Ga2Al4Sb5As (Cm)

This crystal was modelled from Ga2Al4P5As (Cm; itself made from AlP by substitution) by replacing P by Sb.

Method
r2SCAN: meta-GGA DFT (VASP), gave the structure
HSE06@PBE: hybrid DFT (GPAW), at the r2SCAN geometry
PBEsol: plane-wave DFT (VASP), relaxed for itself

Computing times, on virtual CPUs of a shared Intel Xeon server
Method | k-points | One run
r2SCAN (VASP) | 8×8×3 | not given
PBEsol (VASP) | 8×8×3 | not given
r2SCAN+D3(BJ) (VASP) | 8×8×3 | not given
HSE06@PBE (GPAW) | 4×4×2 | 7.4 min on 6 CPUs
One run is the wall time to compute the 12-atom cell from scratch, at fixed geometry with those k-points, plus any analysis of its bands, orbitals and charges, which differs between methods.

Spin-orbit coupling is left out of the properties listed below, though the crystal holds Sb.

Structure
Monoclinic, Cm (No. 8), with a = 14.268 Å, b = 4.311 Å, c = 12.170 Å, β = 115.2°
Al 2a (0.9983, 0, 0.0015), 2a (0.0116, 0, 0.4980), 2a (0.3256, 0, 0.6528), 2a (0.6656, 0, 0.8321)
Sb 2a (0.5002, 0, 0.1318), 2a (0.8340, 0, 0.2970), 2a (0.5002, 0, 0.6198), 2a (0.8317, 0, 0.7856), 2a (0.1664, 0, 0.9595)
Ga 2a (0.3306, 0, 0.1700), 2a (0.6681, 0, 0.3447)
As 2a (0.1677, 0, 0.4572)

Stability
At 0 K, the machine-learned potential PET-MAD-S 1.6 finds no imaginary vibration in a supercell of 48 atoms.

Properties
Property | Method and value
Band gap (eV) | r2SCAN gives 0.83, HSE06@PBE gives 1.07, PBEsol gives 0.47
Formation energy (eV/atom) | r2SCAN gives −0.281, PBEsol gives −0.142
Volume per atom (Å³) | r2SCAN gives 28.22, PBEsol gives 28.02
Harmonic-mean electron mass (m_e) | r2SCAN gives 0.196, PBEsol gives 0.071
Harmonic-mean hole mass (m_e) | r2SCAN gives 0.17, PBEsol gives 0.13

In r2SCAN the valence edge is mainly Sb p.